IrCuZnAl (I-4m2)

This crystal was modelled from IrCuZnGa (I-4m2) by replacing Ga by Al.

Method
The geometry is from r2SCAN (our DFT code, 500 eV cutoff) under symmetry constraints. Single-point runs followed with RPA@r2SCAN (VASP). Values from the hybrid HSE06 (our DFT code) and PBEsol (our DFT code) follow a separate relaxation.

Computing times, on virtual CPUs of a shared AMD EPYC server
Method | k-points | One run
r2SCAN (our DFT code) | 14×14×14 | 78 s on 1 CPU
PBEsol (our DFT code) | 14×14×14 | 49 s on 1 CPU
r2SCAN+SOC (our DFT code) | 14×14×14 | 2.3 min on 1 CPU
HSE06 (our DFT code) | 11×11×11 | 37 s on 8 CPUs
RPA@r2SCAN (VASP) | n/a | not given
One run is the wall time to compute the 4-atom cell from scratch, at fixed geometry with those k-points, plus any analysis of its bands, orbitals and charges, which differs between methods. The RPA's time for a cell covers about twenty starts of its program, on the primitive cell and several k-meshes, which count as one run.

A machine-learned potential finds that this structure, once disturbed, distorts and gains at least 11 meV per atom. The RPA's numerical error is about 5 meV per atom in a crystal with a clear gap and 15 in one without, or at times three times that, so it doesn't resolve smaller differences. HSE06 tends to make a metal's bands too wide and its moments too large, so a GGA is often nearer to measurement. The density of states is a broadened average over interpolated bands, and can be 20% or more from the value at the Fermi level itself.

Properties
Property | Method and value
Formation energy (eV/atom) | r2SCAN gives −0.433, HSE06 gives −0.467, PBEsol gives −0.388, RPA@r2SCAN gives −0.404
Volume per atom (Å³) | r2SCAN gives 13.17, HSE06 gives 13.34, PBEsol gives 13.06
Bulk modulus (GPa) | HSE06 gives 169, PBEsol gives 187
Density of states at E_F (states/eV per atom) | r2SCAN gives 0.30, HSE06 gives 0.27, PBEsol gives 0.31
Shear modulus (GPa) | HSE06 gives 40, PBEsol gives 64
Debye temperature from elasticity (K) | HSE06 gives 274, PBEsol gives 341
Highest phonon at Γ (cm⁻¹) | r2SCAN gives 304, HSE06 gives 296, PBEsol gives 303

It has no band gap in r2SCAN. It has none in HSE06 either.

Stability
At 0 K, r2SCAN finds no imaginary vibration at the zone centre.

Structure
Tetragonal, I-4m2 (No. 119), with a = 3.861 Å, c = 7.071 Å
Cu 2b (0, 0, 1/2)
Zn 2d (1/2, 0, 1/4)
Al 2c (0, 1/2, 1/4)
Ir 2a (0, 0, 0)